Relaxed structures: CsPdO6Br

Biaxial strain was applied to CsPdO6Br in the (11-20) plane. Positive strain is tensile. Indices refer to the conventional cell of the ordered crystal (P312). The atoms and the rest of the lattice relaxed, so that the only stress is the imposed one.

CsPdO6Br (P312), relaxed in HSE06 (VASP):
{"group": "P312", "cell": {"a": 4.981, "c": 6.836}, "sites": [["Br", "1f", "2/3", "1/3", 0.5], ["Cs", "1a", 0, 0, 0], ["O", "6l", 0.3846, 0.029, 0.6498], ["Pd", "1d", "1/3", "2/3", 0.5]]}

CsPdO6Br (P312), relaxed in PBEsol (Quantum ESPRESSO):
{"group": "P312", "cell": {"a": 5.035, "c": 6.717}, "sites": [["Br", "1f", "2/3", "1/3", 0.5], ["Cs", "1a", 0, 0, 0], ["O", "6l", 0.3806, 0.0233, 0.6565], ["Pd", "1d", "1/3", "2/3", 0.5]]}

CsPdO6Br (P312), relaxed in vdW-DF-cx (SIESTA):
{"group": "P312", "cell": {"a": 5.049, "c": 6.668}, "sites": [["Br", "1f", "2/3", "1/3", 0.5], ["Cs", "1a", 0, 0, 0], ["O", "6l", 0.3774, 0.0191, 0.6597], ["Pd", "1d", "1/3", "2/3", 0.5]]}

CsPdO6Br (P312), +0.75% biaxial strain in the (11-20) plane, relaxed in HSE06 (VASP):
{"group": "C2", "cell": {"a": 4.961, "b": 8.693, "c": 6.888, "beta": 90.27}, "sites": [["Br", "2b", 0, 0.6662, 0.5], ["Cs", "2a", 0, 0, 0], ["O", "4c", 0.1285, 0.5148, 0.3511], ["O", "4c", 0.1614, 0.8069, 0.3508], ["O", "4c", 0.2039, 0.1781, 0.3519], ["Pd", "2b", 0, 0.334, 0.5]]}

CsPdO6Br (P312), +0.75% biaxial strain in the (11-20) plane, relaxed in PBEsol (Quantum ESPRESSO):
{"group": "C2", "cell": {"a": 5.013, "b": 8.787, "c": 6.767, "beta": 90.27}, "sites": [["Br", "2b", 0, 0.6662, 0.5], ["Cs", "2a", 0, 0.9999, 0], ["O", "4c", 0.1297, 0.5119, 0.3445], ["O", "4c", 0.165, 0.8089, 0.3442], ["O", "4c", 0.1991, 0.179, 0.3453], ["Pd", "2b", 0, 0.3341, 0.5]]}

CsPdO6Br (P312), +0.75% biaxial strain in the (11-20) plane, relaxed in r2SCAN (VASP):
{"group": "C2", "cell": {"a": 4.994, "b": 8.754, "c": 6.868, "beta": 90.31}, "sites": [["Br", "2b", 0, 0.6662, 0.5], ["Cs", "2a", 0, 0.9999, 0], ["O", "4c", 0.1295, 0.5136, 0.348], ["O", "4c", 0.1624, 0.8081, 0.3477], ["O", "4c", 0.2014, 0.1781, 0.3489], ["Pd", "2b", 0, 0.3341, 0.5]]}

CsPdO6Br (P312), +0.75% biaxial strain in the (11-20) plane, relaxed in vdW-DF-cx (SIESTA):
{"group": "C2", "cell": {"a": 5.024, "b": 8.81, "c": 6.716, "beta": 90.32}, "sites": [["Br", "2b", 0, 0.6662, 0.5], ["Cs", "2a", 0, 0.0001, 0], ["O", "4c", 0.1308, 0.5097, 0.3412], ["O", "4c", 0.1672, 0.8106, 0.3409], ["O", "4c", 0.195, 0.1795, 0.3421], ["Pd", "2b", 0, 0.3342, 0.5]]}

CsPdO6Br (P312), +1.5% biaxial strain in the (11-20) plane, relaxed in HSE06 (VASP):
{"group": "C2", "cell": {"a": 4.941, "b": 8.758, "c": 6.939, "beta": 90.52}, "sites": [["Br", "2b", 0, 0.6658, 0.5], ["Cs", "2a", 0, 0.0001, 0], ["O", "4c", 0.127, 0.5152, 0.352], ["O", "4c", 0.1597, 0.8061, 0.3514], ["O", "4c", 0.2012, 0.1785, 0.3536], ["Pd", "2b", 0, 0.3347, 0.5]]}

CsPdO6Br (P312), +1.5% biaxial strain in the (11-20) plane, relaxed in PBEsol (Quantum ESPRESSO):
{"group": "C2", "cell": {"a": 4.991, "b": 8.852, "c": 6.817, "beta": 90.54}, "sites": [["Br", "2b", 0, 0.6658, 0.5], ["Cs", "2a", 0, 0.9998, 0], ["O", "4c", 0.1282, 0.5121, 0.3454], ["O", "4c", 0.163, 0.8082, 0.3448], ["O", "4c", 0.1963, 0.1794, 0.347], ["Pd", "2b", 0, 0.3348, 0.5]]}

CsPdO6Br (P312), +1.5% biaxial strain in the (11-20) plane, relaxed in r2SCAN (VASP):
{"group": "C2", "cell": {"a": 4.973, "b": 8.819, "c": 6.92, "beta": 90.61}, "sites": [["Br", "2b", 0, 0.6658, 0.5], ["Cs", "2a", 0, 0.9999, 0], ["O", "4c", 0.1279, 0.5139, 0.3489], ["O", "4c", 0.1603, 0.8073, 0.3483], ["O", "4c", 0.1984, 0.1785, 0.3506], ["Pd", "2b", 0, 0.3348, 0.5]]}

CsPdO6Br (P312), +1.5% biaxial strain in the (11-20) plane, relaxed in vdW-DF-cx (SIESTA):
{"group": "C2", "cell": {"a": 4.998, "b": 8.876, "c": 6.766, "beta": 90.7}, "sites": [["Br", "2b", 0, 0.6657, 0.5], ["Cs", "2a", 0, 0.0002, 0], ["O", "4c", 0.1291, 0.5099, 0.3421], ["O", "4c", 0.1645, 0.8098, 0.3415], ["O", "4c", 0.1915, 0.1797, 0.344], ["Pd", "2b", 0, 0.335, 0.5]]}

CsPdO6Br (P312), +2.25% biaxial strain in the (11-20) plane, relaxed in HSE06 (VASP):
{"group": "C2", "cell": {"a": 4.923, "b": 8.822, "c": 6.991, "beta": 90.75}, "sites": [["Br", "2b", 0, 0.6654, 0.5], ["Cs", "2a", 0, 0.0002, 0], ["O", "4c", 0.1257, 0.5155, 0.3528], ["O", "4c", 0.1581, 0.8053, 0.352], ["O", "4c", 0.1987, 0.1788, 0.3552], ["Pd", "2b", 0, 0.3352, 0.5]]}

CsPdO6Br (P312), +2.25% biaxial strain in the (11-20) plane, relaxed in PBEsol (Quantum ESPRESSO):
{"group": "C2", "cell": {"a": 4.971, "b": 8.917, "c": 6.867, "beta": 90.84}, "sites": [["Br", "2b", 0, 0.6654, 0.5], ["Cs", "2a", 0, 0.9998, 0], ["O", "4c", 0.1267, 0.5124, 0.3464], ["O", "4c", 0.1609, 0.8074, 0.3455], ["O", "4c", 0.1935, 0.1799, 0.3487], ["Pd", "2b", 0, 0.3355, 0.5]]}

CsPdO6Br (P312), +2.25% biaxial strain in the (11-20) plane, relaxed in r2SCAN (VASP):
{"group": "C2", "cell": {"a": 4.953, "b": 8.884, "c": 6.971, "beta": 90.88}, "sites": [["Br", "2b", 0, 0.6654, 0.5], ["Cs", "2a", 0, 0.9999, 0], ["O", "4c", 0.1264, 0.5142, 0.3498], ["O", "4c", 0.1584, 0.8066, 0.3489], ["O", "4c", 0.1957, 0.1788, 0.3523], ["Pd", "2b", 0, 0.3355, 0.5]]}

CsPdO6Br (P312), +2.25% biaxial strain in the (11-20) plane, relaxed in vdW-DF-cx (SIESTA):
{"group": "C2", "cell": {"a": 4.974, "b": 8.942, "c": 6.816, "beta": 91.17}, "sites": [["Br", "2b", 0, 0.6652, 0.5], ["Cs", "2a", 0, 0.0005, 0], ["O", "4c", 0.1269, 0.5101, 0.343], ["O", "4c", 0.1616, 0.8091, 0.3421], ["O", "4c", 0.1877, 0.1801, 0.3457], ["Pd", "2b", 0, 0.3357, 0.5]]}

CsPdO6Br (P312), +2.25% biaxial strain in the (11-20) plane, other dimensions held, relaxed in HSE06 (VASP):
{"group": "C2", "cell": {"a": 4.981, "b": 8.822, "c": 6.991, "beta": 90.0}, "sites": [["Br", "2b", 0, 0.3341, 0.5], ["Cs", "2a", 0, 0.9999, 0], ["O", "4c", 0.1274, 0.4846, 0.6467], ["O", "4c", 0.1622, 0.1947, 0.6473], ["O", "4c", 0.2042, 0.8209, 0.6452], ["Pd", "2b", 0, 0.6655, 0.5]]}

CsPdO6Br (P312), +2.25% biaxial strain in the (11-20) plane, other dimensions held, relaxed in PBEsol (Quantum ESPRESSO):
{"group": "C2", "cell": {"a": 5.035, "b": 8.917, "c": 6.867, "beta": 90.0}, "sites": [["Br", "2b", 0, 0.3341, 0.5], ["Cs", "2a", 0, 0.0002, 0], ["O", "4c", 0.1287, 0.4878, 0.6531], ["O", "4c", 0.1658, 0.1925, 0.6538], ["O", "4c", 0.1995, 0.8199, 0.6517], ["Pd", "2b", 0, 0.6653, 0.5]]}

CsPdO6Br (P312), +2.25% biaxial strain in the (11-20) plane, other dimensions held, relaxed in r2SCAN (VASP):
{"group": "C2", "cell": {"a": 5.017, "b": 8.884, "c": 6.971, "beta": 90.0}, "sites": [["Br", "2b", 0, 0.3341, 0.5], ["Cs", "2a", 0, 0.0001, 0], ["O", "4c", 0.1287, 0.4859, 0.6496], ["O", "4c", 0.1633, 0.1934, 0.6503], ["O", "4c", 0.2019, 0.8209, 0.6482], ["Pd", "2b", 0, 0.6653, 0.5]]}

CsPdO6Br (P312), +2.25% biaxial strain in the (11-20) plane, other dimensions held, relaxed in vdW-DF-cx (SIESTA):
{"group": "C2", "cell": {"a": 5.049, "b": 8.942, "c": 6.816, "beta": 90.0}, "sites": [["Br", "2b", 0, 0.3341, 0.5], ["Cs", "2a", 0, 0.9998, 0], ["O", "4c", 0.1303, 0.4901, 0.6562], ["O", "4c", 0.1683, 0.1908, 0.657], ["O", "4c", 0.1955, 0.8195, 0.655], ["Pd", "2b", 0, 0.6653, 0.5]]}
